Relaxed structures: AgAuCu2In8

In AgAuCu2In8, every Ag atom was replaced by Co, Ni or Pd. Each began in the structure of AgAuCu2In8, and the atoms and the lattice relaxed within its symmetry.

AgAuCu2In8 (I4/mmm), relaxed in MS-PBEl (VASP) (doubtful: the k-mesh, or the interpolation on it, may be too coarse):
{"group": "I4/mmm", "cell": {"a": 6.39, "c": 13.059}, "sites": [["Ag", "2b", 0, 0, 0.5], ["Au", "2a", 0, 0, 0], ["Cu", "4d", 0, 0.5, 0.25], ["In", "16m", 0.2499, 0.2499, 0.3679]]}

CoAuCu2In8 (I4/mmm), relaxed in PBEsol (our DFT code) (doubtful: the k-mesh, or the interpolation on it, may be too coarse):
{"group": "I4/mmm", "cell": {"a": 6.34, "c": 12.386}, "sites": [["Au", "2a", 0, 0, 0], ["Co", "2b", 0, 0, 0.5], ["Cu", "4d", 0, 0.5, 0.25], ["In", "16m", 0.239, 0.239, 0.3744]]}

CoAuCu2In8 (I4/mmm), relaxed in MS-PBEl (VASP) (doubtful: the k-mesh, or the interpolation on it, may be too coarse):
{"group": "I4/mmm", "cell": {"a": 6.372, "c": 12.469}, "sites": [["Au", "2a", 0, 0, 0], ["Co", "2b", 0, 0, 0.5], ["Cu", "4d", 0, 0.5, 0.25], ["In", "16m", 0.2394, 0.2394, 0.3746]]}

CoAuCu2In8 (I4/mmm), relaxed in HSE06 (our DFT code) (doubtful: the k-mesh, or the interpolation on it, may be too coarse):
{"group": "I4/mmm", "cell": {"a": 6.403, "c": 12.49}, "sites": [["Au", "2a", 0, 0, 0], ["Co", "2b", 0, 0, 0.5], ["Cu", "4d", 0, 0.5, 0.25], ["In", "16m", 0.2384, 0.2384, 0.3753]]}

NiAuCu2In8 (I4/mmm), relaxed in PBEsol (our DFT code) (doubtful: the k-mesh, or the interpolation on it, may be too coarse):
{"group": "I4/mmm", "cell": {"a": 6.345, "c": 12.377}, "sites": [["Au", "2a", 0, 0, 0], ["Cu", "4d", 0, 0.5, 0.25], ["In", "16m", 0.2404, 0.2404, 0.3733], ["Ni", "2b", 0, 0, 0.5]]}

NiAuCu2In8 (I4/mmm), relaxed in MS-PBEl (VASP) (doubtful: the k-mesh, or the interpolation on it, may be too coarse):
{"group": "I4/mmm", "cell": {"a": 6.378, "c": 12.432}, "sites": [["Au", "2a", 0, 0, 0], ["Cu", "4d", 0, 0.5, 0.25], ["In", "16m", 0.2408, 0.2408, 0.3734], ["Ni", "2b", 0, 0, 0.5]]}

NiAuCu2In8 (I4/mmm), relaxed in HSE06 (our DFT code) (doubtful: the k-mesh, or the interpolation on it, may be too coarse):
{"group": "I4/mmm", "cell": {"a": 6.418, "c": 12.441}, "sites": [["Au", "2a", 0, 0, 0], ["Cu", "4d", 0, 0.5, 0.25], ["In", "16m", 0.2401, 0.2401, 0.3739], ["Ni", "2b", 0, 0, 0.5]]}

PdAuCu2In8 (I4/mmm), relaxed in PBEsol (our DFT code) (doubtful: the k-mesh, or the interpolation on it, may be too coarse):
{"group": "I4/mmm", "cell": {"a": 6.35, "c": 12.714}, "sites": [["Au", "2a", 0, 0, 0], ["Cu", "4d", 0, 0.5, 0.25], ["In", "16m", 0.2458, 0.2458, 0.3705], ["Pd", "2b", 0, 0, 0.5]]}

PdAuCu2In8 (I4/mmm), relaxed in MS-PBEl (VASP) (doubtful: the k-mesh, or the interpolation on it, may be too coarse):
{"group": "I4/mmm", "cell": {"a": 6.39, "c": 12.754}, "sites": [["Au", "2a", 0, 0, 0], ["Cu", "4d", 0, 0.5, 0.25], ["In", "16m", 0.246, 0.246, 0.3708], ["Pd", "2b", 0, 0, 0.5]]}

PdAuCu2In8 (I4/mmm), relaxed in HSE06 (our DFT code) (doubtful: the k-mesh, or the interpolation on it, may be too coarse):
{"group": "I4/mmm", "cell": {"a": 6.425, "c": 12.785}, "sites": [["Au", "2a", 0, 0, 0], ["Cu", "4d", 0, 0.5, 0.25], ["In", "16m", 0.2456, 0.2456, 0.371], ["Pd", "2b", 0, 0, 0.5]]}
